BaCuSi (P4/nmm)

The starting structure is a calculated one from the Alexandria database (agm002241649).

The geometry is from r2SCAN (our DFT code, 500 eV cutoff) under symmetry constraints. Single-point runs followed with the hybrid HSE12+SOC (our DFT code). Values from PBEsol (our DFT code) and the machine-learned potential PET-OMAD-S follow a separate relaxation.

Computing times, on virtual CPUs of a shared AMD EPYC server
Method | k-points | One run
r2SCAN (our DFT code) | 9×9×4 | 51 s on 1 CPU
r2SCAN (VASP) | 9×9×4 | not given
PBEsol (our DFT code) | 9×9×4 | 40 s on 1 CPU
r2SCAN+SOC (our DFT code) | 9×9×4 | 4 min on 2 CPUs
r2SCAN-L (VASP) | 9×9×4 | not given
HSE06 (our DFT code) | 9×9×4 | 42 s on 6 CPUs
HSE12+SOC (our DFT code) | 9×9×4 | 2 min on 16 CPUs
PET-OMAD-S | n/a | under 1 s on 1 CPU
One run is the wall time to compute the 6-atom cell from scratch, at fixed geometry with those k-points, plus any analysis of its bands, orbitals and charges, which differs between methods.

HSE12+SOC tends to make a metal's bands too wide and its moments too large, so a GGA is often nearer to measurement. HSE12 is a refit of the screened hybrid HSE06, with more exact exchange. The density of states is a broadened average over interpolated bands, and can be 20% or more from the value at the Fermi level itself.

The crystal is tetragonal (P4/nmm). Its primitive cell in POSCAR format:
BaCuSi
1.0
4.1863 0 0
0 4.1863 0
0 0 9.8164
Si Cu Ba
2 2 2
Direct
0.5 0 0.8839
0 0.5 0.1161
0 0 0
0.5 0.5 0
0.5 0 0.2757
0 0.5 0.7243

At 0 K, PBEsol finds no imaginary vibration at the zone centre, though PET-OMAD-S finds almost no stiffness against one strain.

Property | Method and value
Formation energy (eV/atom) | r2SCAN gives −0.322, PBEsol gives −0.323, PET-OMAD-S gives −0.303
Volume per atom (Å³) | r2SCAN gives 28.67, PBEsol gives 26.92, PET-OMAD-S gives 27.82
Bulk modulus (GPa) | PBEsol gives 21
Density of states at E_F (states/eV per atom) | r2SCAN gives 0.48, PBEsol gives 0.55, HSE12+SOC gives 0.39
Shear modulus (GPa) | PBEsol gives 14
Debye temperature from elasticity (K) | PBEsol gives 188
Highest phonon at Γ (cm⁻¹) | PBEsol gives 309, PET-OMAD-S gives 305

It has no band gap in r2SCAN. It has none in HSE06 or HSE12+SOC either.